Relaxed structures: C3H6N8

Hydrostatic pressure was applied to C3H6N8. The atoms and the lattice relaxed at each pressure.

C3H6N8 (P-1), relaxed in r2SCAN+D3(BJ):
{"group": "P-1", "cell": {"a": 6.133, "b": 6.992, "c": 7.868, "alpha": 78.12, "beta": 68.68, "gamma": 64.53}, "sites": [["C", "2i", 0.0248, 0.1663, 0.7544], ["C", "2i", 0.2341, 0.293, 0.2883], ["C", "2i", 0.3226, 0.2476, 0.5451], ["H", "2i", 0.1762, 0.2912, 0.0485], ["H", "2i", 0.2048, 0.9544, 0.042], ["H", "2i", 0.2394, 0.7445, 0.6915], ["H", "2i", 0.2866, 0.8734, 0.2405], ["H", "2i", 0.4272, 0.4959, 0.7132], ["H", "2i", 0.4347, 0.3416, 0.0314], ["N", "2i", 0.0462, 0.246, 0.4128], ["N", "2i", 0.1087, 0.2181, 0.5719], ["N", "2i", 0.189, 0.1605, 0.8303], ["N", "2i", 0.1961, 0.86, 0.1604], ["N", "2i", 0.2643, 0.3371, 0.1103], ["N", "2i", 0.3854, 0.2132, 0.6937], ["N", "2i", 0.3886, 0.6471, 0.738], ["N", "2i", 0.4029, 0.3015, 0.3625]]}

C3H6N8 (P-1), relaxed in rVV10:
{"group": "P-1", "cell": {"a": 6.142, "b": 7.022, "c": 7.915, "alpha": 78.29, "beta": 68.78, "gamma": 64.85}, "sites": [["C", "2i", 0.0221, 0.1669, 0.7558], ["C", "2i", 0.2334, 0.2938, 0.2884], ["C", "2i", 0.3225, 0.2474, 0.5456], ["H", "2i", 0.1741, 0.2928, 0.0483], ["H", "2i", 0.2076, 0.9557, 0.0408], ["H", "2i", 0.2386, 0.7402, 0.6862], ["H", "2i", 0.2932, 0.8712, 0.2384], ["H", "2i", 0.4264, 0.4932, 0.7145], ["H", "2i", 0.4357, 0.3414, 0.0309], ["N", "2i", 0.044, 0.2463, 0.4128], ["N", "2i", 0.1069, 0.2178, 0.5728], ["N", "2i", 0.1877, 0.1613, 0.8318], ["N", "2i", 0.2005, 0.8589, 0.1583], ["N", "2i", 0.2627, 0.3398, 0.1103], ["N", "2i", 0.3855, 0.6465, 0.7372], ["N", "2i", 0.3862, 0.2134, 0.6943], ["N", "2i", 0.4035, 0.3017, 0.3631]]}

C3H6N8 (P-1), relaxed in r2SCAN+D3(BJ)-ATM:
{"group": "P-1", "cell": {"a": 6.147, "b": 7.018, "c": 7.874, "alpha": 77.99, "beta": 68.77, "gamma": 64.64}, "sites": [["C", "2i", 0.0249, 0.1668, 0.754], ["C", "2i", 0.2343, 0.2929, 0.2882], ["C", "2i", 0.3219, 0.248, 0.5452], ["H", "2i", 0.1771, 0.2908, 0.0484], ["H", "2i", 0.2042, 0.9538, 0.0426], ["H", "2i", 0.2408, 0.7445, 0.6916], ["H", "2i", 0.2858, 0.873, 0.2409], ["H", "2i", 0.4276, 0.4967, 0.7126], ["H", "2i", 0.4345, 0.3415, 0.0316], ["N", "2i", 0.0467, 0.2461, 0.4123], ["N", "2i", 0.1086, 0.2186, 0.5717], ["N", "2i", 0.1886, 0.161, 0.8301], ["N", "2i", 0.1953, 0.8597, 0.1611], ["N", "2i", 0.2649, 0.3365, 0.1101], ["N", "2i", 0.3845, 0.2136, 0.6938], ["N", "2i", 0.3898, 0.6469, 0.7375], ["N", "2i", 0.4025, 0.3015, 0.3627]]}

C3H6N8 (P-1), relaxed in HSE06+D3(BJ):
{"group": "P-1", "cell": {"a": 6.112, "b": 7.106, "c": 7.868, "alpha": 77.47, "beta": 69.32, "gamma": 66.4}, "sites": [["C", "2i", 0.0204, 0.1693, 0.7557], ["C", "2i", 0.2354, 0.2909, 0.2903], ["C", "2i", 0.3196, 0.2493, 0.5481], ["H", "2i", 0.1785, 0.2894, 0.0502], ["H", "2i", 0.2061, 0.9567, 0.0425], ["H", "2i", 0.243, 0.7394, 0.6857], ["H", "2i", 0.2964, 0.8659, 0.238], ["H", "2i", 0.4236, 0.4991, 0.713], ["H", "2i", 0.4397, 0.3363, 0.0353], ["N", "2i", 0.0473, 0.2448, 0.4136], ["N", "2i", 0.1059, 0.2198, 0.5734], ["N", "2i", 0.1835, 0.1653, 0.832], ["N", "2i", 0.1988, 0.8597, 0.1595], ["N", "2i", 0.2688, 0.3332, 0.112], ["N", "2i", 0.3797, 0.216, 0.6975], ["N", "2i", 0.3899, 0.6467, 0.7329], ["N", "2i", 0.4033, 0.3003, 0.3656]]}

C3H6N8 (P-1), at 1 GPa, relaxed in r2SCAN+D3(BJ):
{"group": "P-1", "cell": {"a": 6.068, "b": 6.853, "c": 7.82, "alpha": 83.05, "beta": 68.43, "gamma": 64.09}, "sites": [["C", "2i", 0.1884, 0.8364, 0.754], ["C", "2i", 0.43, 0.2466, 0.4581], ["C", "2i", 0.4762, 0.2956, 0.714], ["H", "2i", 0.0191, 0.7444, 0.3006], ["H", "2i", 0.0778, 0.4895, 0.2864], ["H", "2i", 0.1626, 0.046, 0.0386], ["H", "2i", 0.1657, 0.1242, 0.2395], ["H", "2i", 0.2241, 0.3517, 0.9726], ["H", "2i", 0.4623, 0.7065, 0.0451], ["N", "2i", 0.0337, 0.3573, 0.7431], ["N", "2i", 0.0601, 0.1384, 0.1594], ["N", "2i", 0.287, 0.7539, 0.4122], ["N", "2i", 0.2958, 0.3039, 0.6411], ["N", "2i", 0.3236, 0.7844, 0.5705], ["N", "2i", 0.3496, 0.8428, 0.8287], ["N", "2i", 0.3997, 0.2115, 0.3095], ["N", "2i", 0.403, 0.3422, 0.8922]]}

C3H6N8 (P-1), at 1 GPa, relaxed in rVV10:
{"group": "P-1", "cell": {"a": 6.091, "b": 6.907, "c": 7.874, "alpha": 83.05, "beta": 68.52, "gamma": 63.99}, "sites": [["C", "2i", 0.1878, 0.8354, 0.7553], ["C", "2i", 0.4294, 0.2465, 0.4571], ["C", "2i", 0.4744, 0.2956, 0.7138], ["H", "2i", 0.0241, 0.7407, 0.3083], ["H", "2i", 0.0818, 0.4877, 0.2844], ["H", "2i", 0.1653, 0.0442, 0.0384], ["H", "2i", 0.1677, 0.1259, 0.2384], ["H", "2i", 0.2223, 0.3483, 0.9729], ["H", "2i", 0.4639, 0.7053, 0.0453], ["N", "2i", 0.0297, 0.3564, 0.7416], ["N", "2i", 0.0616, 0.1399, 0.1578], ["N", "2i", 0.2872, 0.7539, 0.412], ["N", "2i", 0.294, 0.3036, 0.64], ["N", "2i", 0.3232, 0.7844, 0.5714], ["N", "2i", 0.3498, 0.8412, 0.8305], ["N", "2i", 0.3983, 0.2121, 0.3083], ["N", "2i", 0.4001, 0.3437, 0.8921]]}

C3H6N8 (P-1), at 1 GPa, relaxed in r2SCAN+D3(BJ)-ATM:
{"group": "P-1", "cell": {"a": 6.08, "b": 6.881, "c": 7.827, "alpha": 83.12, "beta": 68.47, "gamma": 64.09}, "sites": [["C", "2i", 0.1887, 0.8362, 0.7539], ["C", "2i", 0.4304, 0.2467, 0.4576], ["C", "2i", 0.476, 0.2953, 0.7136], ["H", "2i", 0.0184, 0.7441, 0.3017], ["H", "2i", 0.0767, 0.4903, 0.2869], ["H", "2i", 0.1619, 0.0461, 0.0392], ["H", "2i", 0.1648, 0.1244, 0.2397], ["H", "2i", 0.2244, 0.3505, 0.9719], ["H", "2i", 0.4628, 0.7067, 0.0457], ["N", "2i", 0.0345, 0.357, 0.7421], ["N", "2i", 0.0594, 0.1386, 0.1597], ["N", "2i", 0.2876, 0.7538, 0.4123], ["N", "2i", 0.2962, 0.3037, 0.6405], ["N", "2i", 0.3238, 0.784, 0.5707], ["N", "2i", 0.3494, 0.8427, 0.8288], ["N", "2i", 0.4003, 0.2115, 0.3091], ["N", "2i", 0.4027, 0.3417, 0.8917]]}

C3H6N8 (P-1), at 1 GPa, relaxed in HSE06+D3(BJ):
{"group": "P-1", "cell": {"a": 6.056, "b": 6.958, "c": 7.817, "alpha": 77.91, "beta": 68.91, "gamma": 64.86}, "sites": [["C", "2i", 0.0225, 0.1664, 0.7551], ["C", "2i", 0.233, 0.293, 0.2879], ["C", "2i", 0.3225, 0.2476, 0.5452], ["H", "2i", 0.1738, 0.2923, 0.047], ["H", "2i", 0.207, 0.9573, 0.0402], ["H", "2i", 0.2377, 0.7403, 0.6909], ["H", "2i", 0.295, 0.8705, 0.2385], ["H", "2i", 0.4281, 0.4924, 0.7144], ["H", "2i", 0.4353, 0.3423, 0.0307], ["N", "2i", 0.0452, 0.2449, 0.4127], ["N", "2i", 0.1074, 0.2172, 0.5719], ["N", "2i", 0.1884, 0.1615, 0.8305], ["N", "2i", 0.199, 0.8615, 0.159], ["N", "2i", 0.2632, 0.3379, 0.1094], ["N", "2i", 0.3848, 0.2135, 0.6946], ["N", "2i", 0.3891, 0.6445, 0.7374], ["N", "2i", 0.4032, 0.302, 0.3623]]}

C3H6N8 (P-1), at 2 GPa, relaxed in r2SCAN+D3(BJ):
{"group": "P-1", "cell": {"a": 6.002, "b": 6.741, "c": 7.773, "alpha": 81.88, "beta": 67.99, "gamma": 64.54}, "sites": [["C", "2i", 0.1839, 0.8398, 0.7556], ["C", "2i", 0.4312, 0.2456, 0.4586], ["C", "2i", 0.4803, 0.2979, 0.7131], ["H", "2i", 0.0237, 0.741, 0.2969], ["H", "2i", 0.0766, 0.4837, 0.2875], ["H", "2i", 0.1687, 0.0444, 0.0348], ["H", "2i", 0.1729, 0.1214, 0.2369], ["H", "2i", 0.2262, 0.3583, 0.9731], ["H", "2i", 0.4566, 0.7037, 0.0456], ["N", "2i", 0.0324, 0.361, 0.7452], ["N", "2i", 0.0667, 0.1354, 0.1563], ["N", "2i", 0.2807, 0.7538, 0.4146], ["N", "2i", 0.2971, 0.3057, 0.6418], ["N", "2i", 0.3192, 0.7865, 0.5717], ["N", "2i", 0.3479, 0.847, 0.8287], ["N", "2i", 0.3992, 0.2094, 0.3108], ["N", "2i", 0.4078, 0.3479, 0.8909]]}

C3H6N8 (P-1), at 2 GPa, relaxed in rVV10:
{"group": "P-1", "cell": {"a": 6.031, "b": 6.806, "c": 7.825, "alpha": 81.8, "beta": 68.09, "gamma": 64.23}, "sites": [["C", "2i", 0.1832, 0.8387, 0.7565], ["C", "2i", 0.4309, 0.2452, 0.4582], ["C", "2i", 0.4783, 0.2983, 0.7132], ["H", "2i", 0.0276, 0.7375, 0.3051], ["H", "2i", 0.0813, 0.4824, 0.2846], ["H", "2i", 0.1706, 0.0437, 0.0346], ["H", "2i", 0.1751, 0.1226, 0.2359], ["H", "2i", 0.2243, 0.3552, 0.9739], ["H", "2i", 0.4581, 0.7022, 0.0455], ["N", "2i", 0.0286, 0.3594, 0.7441], ["N", "2i", 0.0679, 0.1379, 0.1548], ["N", "2i", 0.281, 0.7535, 0.414], ["N", "2i", 0.2953, 0.3055, 0.6411], ["N", "2i", 0.3186, 0.7867, 0.5721], ["N", "2i", 0.3477, 0.8456, 0.8301], ["N", "2i", 0.3983, 0.2096, 0.3101], ["N", "2i", 0.4046, 0.3497, 0.8911]]}

C3H6N8 (P-1), at 2 GPa, relaxed in r2SCAN+D3(BJ)-ATM:
{"group": "P-1", "cell": {"a": 6.012, "b": 6.766, "c": 7.781, "alpha": 81.96, "beta": 68.01, "gamma": 64.54}, "sites": [["C", "2i", 0.1841, 0.8395, 0.7556], ["C", "2i", 0.4316, 0.2457, 0.4583], ["C", "2i", 0.4803, 0.2979, 0.7127], ["H", "2i", 0.0228, 0.7412, 0.2973], ["H", "2i", 0.0757, 0.4847, 0.2881], ["H", "2i", 0.1682, 0.0445, 0.0352], ["H", "2i", 0.1724, 0.1219, 0.2368], ["H", "2i", 0.2265, 0.3579, 0.9725], ["H", "2i", 0.4569, 0.7037, 0.0461], ["N", "2i", 0.0332, 0.3607, 0.7446], ["N", "2i", 0.0663, 0.1357, 0.1564], ["N", "2i", 0.2811, 0.7534, 0.4148], ["N", "2i", 0.2975, 0.3055, 0.6413], ["N", "2i", 0.3193, 0.7861, 0.5718], ["N", "2i", 0.3477, 0.8467, 0.8288], ["N", "2i", 0.3998, 0.2095, 0.3106], ["N", "2i", 0.4076, 0.3478, 0.8905]]}

C3H6N8 (P-1), at 2 GPa, relaxed in HSE06+D3(BJ):
{"group": "P-1", "cell": {"a": 6.0, "b": 6.865, "c": 7.77, "alpha": 78.62, "beta": 68.49, "gamma": 64.14}, "sites": [["C", "2i", 0.0214, 0.1638, 0.7563], ["C", "2i", 0.2271, 0.2957, 0.2879], ["C", "2i", 0.3225, 0.2467, 0.544], ["H", "2i", 0.166, 0.2952, 0.0464], ["H", "2i", 0.211, 0.9579, 0.0368], ["H", "2i", 0.2359, 0.7394, 0.6954], ["H", "2i", 0.2985, 0.8732, 0.2365], ["H", "2i", 0.427, 0.3493, 0.0291], ["H", "2i", 0.433, 0.4873, 0.7141], ["N", "2i", 0.0391, 0.2459, 0.4143], ["N", "2i", 0.1053, 0.2157, 0.5725], ["N", "2i", 0.1907, 0.1578, 0.8302], ["N", "2i", 0.2024, 0.8632, 0.1566], ["N", "2i", 0.2538, 0.3434, 0.1096], ["N", "2i", 0.3874, 0.2113, 0.6929], ["N", "2i", 0.3905, 0.6418, 0.7404], ["N", "2i", 0.4006, 0.3038, 0.3609]]}

C3H6N8 (P-1), at 3 GPa, relaxed in r2SCAN+D3(BJ):
{"group": "P-1", "cell": {"a": 5.942, "b": 6.659, "c": 7.737, "alpha": 81.07, "beta": 67.62, "gamma": 64.88}, "sites": [["C", "2i", 0.1794, 0.8424, 0.7568], ["C", "2i", 0.4325, 0.2452, 0.4598], ["C", "2i", 0.4848, 0.3002, 0.7126], ["H", "2i", 0.0265, 0.7391, 0.2918], ["H", "2i", 0.076, 0.4795, 0.2885], ["H", "2i", 0.1747, 0.0434, 0.031], ["H", "2i", 0.1801, 0.1198, 0.2342], ["H", "2i", 0.2284, 0.3656, 0.9737], ["H", "2i", 0.4509, 0.7013, 0.0454], ["N", "2i", 0.0315, 0.3645, 0.748], ["N", "2i", 0.0732, 0.133, 0.1535], ["N", "2i", 0.2742, 0.7535, 0.4166], ["N", "2i", 0.2986, 0.3075, 0.643], ["N", "2i", 0.3148, 0.788, 0.5723], ["N", "2i", 0.3464, 0.85, 0.8283], ["N", "2i", 0.3986, 0.2082, 0.3126], ["N", "2i", 0.4129, 0.353, 0.89]]}

C3H6N8 (P-1), at 3 GPa, relaxed in rVV10:
{"group": "P-1", "cell": {"a": 5.983, "b": 6.714, "c": 7.792, "alpha": 81.22, "beta": 67.8, "gamma": 64.56}, "sites": [["C", "2i", 0.1802, 0.8409, 0.7571], ["C", "2i", 0.4316, 0.245, 0.4596], ["C", "2i", 0.4817, 0.3001, 0.7136], ["H", "2i", 0.0294, 0.7372, 0.2993], ["H", "2i", 0.0811, 0.4784, 0.286], ["H", "2i", 0.1746, 0.0435, 0.0316], ["H", "2i", 0.1801, 0.1209, 0.2344], ["H", "2i", 0.2254, 0.3625, 0.9753], ["H", "2i", 0.4537, 0.7006, 0.0443], ["N", "2i", 0.0276, 0.3629, 0.747], ["N", "2i", 0.0723, 0.136, 0.1531], ["N", "2i", 0.2761, 0.7536, 0.4149], ["N", "2i", 0.2962, 0.3074, 0.6428], ["N", "2i", 0.3155, 0.7881, 0.5721], ["N", "2i", 0.347, 0.8481, 0.8294], ["N", "2i", 0.3974, 0.2088, 0.312], ["N", "2i", 0.4088, 0.3536, 0.8913]]}

C3H6N8 (P-1), at 3 GPa, relaxed in r2SCAN+D3(BJ)-ATM:
{"group": "P-1", "cell": {"a": 5.952, "b": 6.681, "c": 7.742, "alpha": 81.1, "beta": 67.64, "gamma": 64.89}, "sites": [["C", "2i", 0.1797, 0.8422, 0.7568], ["C", "2i", 0.4329, 0.2452, 0.4594], ["C", "2i", 0.4847, 0.3002, 0.7123], ["H", "2i", 0.0257, 0.7392, 0.2918], ["H", "2i", 0.0751, 0.4803, 0.2894], ["H", "2i", 0.1741, 0.0435, 0.0315], ["H", "2i", 0.1794, 0.1202, 0.2344], ["H", "2i", 0.2285, 0.3656, 0.9731], ["H", "2i", 0.4513, 0.7014, 0.0458], ["N", "2i", 0.0323, 0.3645, 0.7473], ["N", "2i", 0.0727, 0.1331, 0.1537], ["N", "2i", 0.2747, 0.7532, 0.4167], ["N", "2i", 0.299, 0.3074, 0.6425], ["N", "2i", 0.315, 0.7877, 0.5724], ["N", "2i", 0.3462, 0.8499, 0.8283], ["N", "2i", 0.3992, 0.2082, 0.3123], ["N", "2i", 0.4127, 0.3529, 0.8896]]}

C3H6N8 (P-1), at 3 GPa, relaxed in HSE06+D3(BJ):
{"group": "P-1", "cell": {"a": 5.952, "b": 6.754, "c": 7.733, "alpha": 82.33, "beta": 68.25, "gamma": 64.27}, "sites": [["C", "2i", 0.1824, 0.8383, 0.7565], ["C", "2i", 0.4314, 0.2461, 0.4578], ["C", "2i", 0.4801, 0.2977, 0.713], ["H", "2i", 0.0266, 0.739, 0.2998], ["H", "2i", 0.0804, 0.483, 0.2857], ["H", "2i", 0.1725, 0.0421, 0.0341], ["H", "2i", 0.1766, 0.125, 0.2354], ["H", "2i", 0.2244, 0.3561, 0.9731], ["H", "2i", 0.4569, 0.703, 0.0448], ["N", "2i", 0.0311, 0.361, 0.7437], ["N", "2i", 0.0696, 0.1355, 0.1552], ["N", "2i", 0.2805, 0.7539, 0.4146], ["N", "2i", 0.2961, 0.3056, 0.6412], ["N", "2i", 0.3181, 0.7857, 0.5721], ["N", "2i", 0.3477, 0.8449, 0.8294], ["N", "2i", 0.4005, 0.2099, 0.3091], ["N", "2i", 0.4064, 0.3474, 0.8914]]}

C3H6N8 (P-1), at 4 GPa, relaxed in r2SCAN+D3(BJ):
{"group": "P-1", "cell": {"a": 5.874, "b": 6.619, "c": 7.646, "alpha": 81.5, "beta": 67.88, "gamma": 65.23}, "sites": [["C", "2i", 0.0696, 0.1542, 0.7579], ["C", "2i", 0.1031, 0.7549, 0.4617], ["C", "2i", 0.2037, 0.3042, 0.288], ["H", "2i", 0.2046, 0.3805, 0.0265], ["H", "2i", 0.2102, 0.0427, 0.9736], ["H", "2i", 0.3066, 0.7382, 0.7218], ["H", "2i", 0.3672, 0.4763, 0.7075], ["H", "2i", 0.421, 0.1196, 0.7691], ["H", "2i", 0.4882, 0.6985, 0.9555], ["N", "2i", 0.0535, 0.6893, 0.645], ["N", "2i", 0.1187, 0.2108, 0.5729], ["N", "2i", 0.1701, 0.8543, 0.173], ["N", "2i", 0.2163, 0.6291, 0.7522], ["N", "2i", 0.2332, 0.1293, 0.8497], ["N", "2i", 0.2851, 0.7935, 0.3157], ["N", "2i", 0.3094, 0.3609, 0.1113], ["N", "2i", 0.3159, 0.2478, 0.4192]]}

C3H6N8 (P-1), at 4 GPa, relaxed in rVV10:
{"group": "P-1", "cell": {"a": 5.94, "b": 6.642, "c": 7.768, "alpha": 80.63, "beta": 67.54, "gamma": 64.66}, "sites": [["C", "2i", 0.1778, 0.8422, 0.7581], ["C", "2i", 0.4317, 0.2446, 0.4603], ["C", "2i", 0.4839, 0.3011, 0.7132], ["H", "2i", 0.0318, 0.7366, 0.2972], ["H", "2i", 0.0825, 0.4756, 0.2854], ["H", "2i", 0.1785, 0.0428, 0.0291], ["H", "2i", 0.1842, 0.1197, 0.2329], ["H", "2i", 0.2262, 0.3655, 0.9756], ["H", "2i", 0.4504, 0.6993, 0.0446], ["N", "2i", 0.026, 0.3641, 0.749], ["N", "2i", 0.0761, 0.1352, 0.151], ["N", "2i", 0.2723, 0.7537, 0.4164], ["N", "2i", 0.2963, 0.3082, 0.6435], ["N", "2i", 0.3131, 0.7892, 0.5727], ["N", "2i", 0.3466, 0.8494, 0.8295], ["N", "2i", 0.3965, 0.2082, 0.3129], ["N", "2i", 0.4114, 0.3561, 0.8906]]}

C3H6N8 (P-1), at 4 GPa, relaxed in r2SCAN+D3(BJ)-ATM:
{"group": "P-1", "cell": {"a": 5.886, "b": 6.637, "c": 7.66, "alpha": 81.39, "beta": 67.79, "gamma": 65.22}, "sites": [["C", "2i", 0.0692, 0.1545, 0.7577], ["C", "2i", 0.1033, 0.7549, 0.4613], ["C", "2i", 0.203, 0.3041, 0.2882], ["H", "2i", 0.2044, 0.379, 0.0268], ["H", "2i", 0.2098, 0.0427, 0.9729], ["H", "2i", 0.3072, 0.738, 0.7204], ["H", "2i", 0.3667, 0.4769, 0.7071], ["H", "2i", 0.4203, 0.1196, 0.7688], ["H", "2i", 0.4892, 0.6985, 0.9551], ["N", "2i", 0.0538, 0.6896, 0.6445], ["N", "2i", 0.1183, 0.2111, 0.5729], ["N", "2i", 0.1701, 0.8541, 0.1729], ["N", "2i", 0.2164, 0.6295, 0.7514], ["N", "2i", 0.2326, 0.1296, 0.8493], ["N", "2i", 0.2849, 0.7936, 0.3153], ["N", "2i", 0.3086, 0.3605, 0.1115], ["N", "2i", 0.3152, 0.248, 0.419]]}

C3H6N8 (P-1), at 4 GPa, relaxed in HSE06+D3(BJ):
{"group": "P-1", "cell": {"a": 5.914, "b": 6.647, "c": 7.71, "alpha": 82.11, "beta": 68.1, "gamma": 64.42}, "sites": [["C", "2i", 0.1818, 0.8396, 0.7563], ["C", "2i", 0.4303, 0.2457, 0.4597], ["C", "2i", 0.4811, 0.2986, 0.7143], ["H", "2i", 0.0284, 0.7409, 0.2948], ["H", "2i", 0.0833, 0.4805, 0.2846], ["H", "2i", 0.1743, 0.0422, 0.032], ["H", "2i", 0.1788, 0.1239, 0.235], ["H", "2i", 0.2239, 0.3606, 0.9752], ["H", "2i", 0.4548, 0.7025, 0.0429], ["N", "2i", 0.029, 0.3623, 0.7471], ["N", "2i", 0.0712, 0.1344, 0.1546], ["N", "2i", 0.2783, 0.7542, 0.4144], ["N", "2i", 0.2952, 0.3066, 0.6434], ["N", "2i", 0.3173, 0.7869, 0.5713], ["N", "2i", 0.3488, 0.8463, 0.8285], ["N", "2i", 0.3983, 0.2092, 0.3111], ["N", "2i", 0.408, 0.3494, 0.8927]]}
